Relaxed structures: Hf3RhFe2Al3

In Hf3RhFe2Al3, every Hf atom was replaced by Zr or Ta. Each began in the structure of Hf3RhFe2Al3, and the atoms and the lattice relaxed within its symmetry.

Hf3RhFe2Al3 (P-62m), relaxed in optPBE-vdW (VASP):
{"group": "P-62m", "cell": {"a": 7.014, "c": 3.399}, "sites": [["Al", "3g", 0, 0.2646, 0.5], ["Fe", "2d", "1/3", "2/3", 0.5], ["Hf", "3f", 0, 0.5895, 0], ["Rh", "1a", 0, 0, 0]]}

Zr3RhFe2Al3 (P-62m), relaxed in PBEsol (our DFT code):
{"group": "P-62m", "cell": {"a": 6.935, "c": 3.418}, "sites": [["Al", "3g", 0, 0.2609, 0.5], ["Fe", "2d", "1/3", "2/3", 0.5], ["Rh", "1a", 0, 0, 0], ["Zr", "3f", 0, 0.585, 0]]}

Zr3RhFe2Al3 (P-62m), relaxed in optPBE-vdW (VASP):
{"group": "P-62m", "cell": {"a": 7.01, "c": 3.473}, "sites": [["Al", "3g", 0, 0.2605, 0.5], ["Fe", "2d", "1/3", "2/3", 0.5], ["Rh", "1a", 0, 0, 0], ["Zr", "3f", 0, 0.5849, 0]]}

Zr3RhFe2Al3 (P-62m), relaxed in HSE06 (our DFT code):
{"group": "P-62m", "cell": {"a": 7.063, "c": 3.332}, "sites": [["Al", "3g", 0, 0.2625, 0.5], ["Fe", "2d", "1/3", "2/3", 0.5], ["Rh", "1a", 0, 0, 0], ["Zr", "3f", 0, 0.5882, 0]]}

Ta3RhFe2Al3 (P-62m), relaxed in PBEsol (our DFT code):
{"group": "P-62m", "cell": {"a": 7.046, "c": 3.011}, "sites": [["Al", "3g", 0, 0.2796, 0.5], ["Fe", "2d", "1/3", "2/3", 0.5], ["Rh", "1a", 0, 0, 0], ["Ta", "3f", 0, 0.6049, 0]]}

Ta3RhFe2Al3 (P-62m), relaxed in optPBE-vdW (VASP):
{"group": "P-62m", "cell": {"a": 7.094, "c": 3.08}, "sites": [["Al", "3g", 0, 0.2772, 0.5], ["Fe", "2d", "1/3", "2/3", 0.5], ["Rh", "1a", 0, 0, 0], ["Ta", "3f", 0, 0.6026, 0]]}

Ta3RhFe2Al3 (P-62m), relaxed in HSE06 (our DFT code):
{"group": "P-62m", "cell": {"a": 6.991, "c": 3.085}, "sites": [["Al", "3g", 0, 0.2718, 0.5], ["Fe", "2d", "1/3", "2/3", 0.5], ["Rh", "1a", 0, 0, 0], ["Ta", "3f", 0, 0.5984, 0]]}

Ta3RhFe2Al3 (P-62m), held on the lattice of Hf3RhFe2Al3, spin-polarized, relaxed in r2SCAN (our DFT code):
{"group": "P-62m", "cell": {"a": 7.043, "c": 3.301}, "sites": [["Al", "3g", 0, 0.2678, 0.5], ["Fe", "2d", "1/3", "2/3", 0.5], ["Rh", "1a", 0, 0, 0], ["Ta", "3f", 0, 0.5965, 0]]}

Ta3RhFe2Al3 (P-62m), held on the lattice of Hf3RhFe2Al3, spin-polarized, relaxed in PBEsol (our DFT code):
{"group": "P-62m", "cell": {"a": 6.952, "c": 3.34}, "sites": [["Al", "3g", 0, 0.268, 0.5], ["Fe", "2d", "1/3", "2/3", 0.5], ["Rh", "1a", 0, 0, 0], ["Ta", "3f", 0, 0.5938, 0]]}

Ta3RhFe2Al3 (P-62m), held on the lattice of Hf3RhFe2Al3, spin-polarized, relaxed in optPBE-vdW (VASP):
{"group": "P-62m", "cell": {"a": 7.014, "c": 3.399}, "sites": [["Al", "3g", 0, 0.2675, 0.5], ["Fe", "2d", "1/3", "2/3", 0.5], ["Rh", "1a", 0, 0, 0], ["Ta", "3f", 0, 0.5932, 0]]}

Ta3RhFe2Al3 (P-62m), held on the lattice of Hf3RhFe2Al3, spin-polarized, relaxed in HSE06 (our DFT code) (doubtful):
{"group": "P-62m", "cell": {"a": 7.06, "c": 3.285}, "sites": [["Al", "3g", 0, 0.2639, 0.5], ["Fe", "2d", "1/3", "2/3", 0.5], ["Rh", "1a", 0, 0, 0], ["Ta", "3f", 0, 0.6036, 0]]}
